Relaxed structures: In2SbBi

In In2SbBi, every In atom was replaced by Al or Ga. Each began in the structure of In2SbBi, and the atoms and the lattice relaxed within its symmetry.

In2SbBi (P-4m2), relaxed in r2SCAN+rVV10 (VASP):
{"group": "P-4m2", "cell": {"a": 4.684, "c": 6.633}, "sites": [["Bi", "1a", 0, 0, 0], ["In", "2g", 0, 0.5, 0.2569], ["Sb", "1c", 0.5, 0.5, 0.5]]}

Ga2SbBi (P-4m2), relaxed in r2SCAN+rVV10 (VASP):
{"group": "P-4m2", "cell": {"a": 4.395, "c": 6.232}, "sites": [["Bi", "1a", 0, 0, 0], ["Ga", "2g", 0, 0.5, 0.2575], ["Sb", "1c", 0.5, 0.5, 0.5]]}

Ga2SbBi (P-4m2), held on the lattice of In2SbBi, relaxed in r2SCAN (VASP):
{"group": "P-4m2", "cell": {"a": 4.714, "c": 6.642}, "sites": [["Bi", "1a", 0, 0, 0], ["Ga", "2g", 0, 0.5, 0.2573], ["Sb", "1c", 0.5, 0.5, 0.5]]}

Ga2SbBi (P-4m2), held on the lattice of In2SbBi, relaxed in PBEsol (VASP):
{"group": "P-4m2", "cell": {"a": 4.691, "c": 6.594}, "sites": [["Bi", "1a", 0, 0, 0], ["Ga", "2g", 0, 0.5, 0.2573], ["Sb", "1c", 0.5, 0.5, 0.5]]}

Ga2SbBi (P-4m2), held on the lattice of In2SbBi, relaxed in LDA (GPAW):
{"group": "P-4m2", "cell": {"a": 4.622, "c": 6.495}, "sites": [["Bi", "1a", 0, 0, 0], ["Ga", "2g", 0, 0.5, 0.2568], ["Sb", "1c", 0.5, 0.5, 0.5]]}
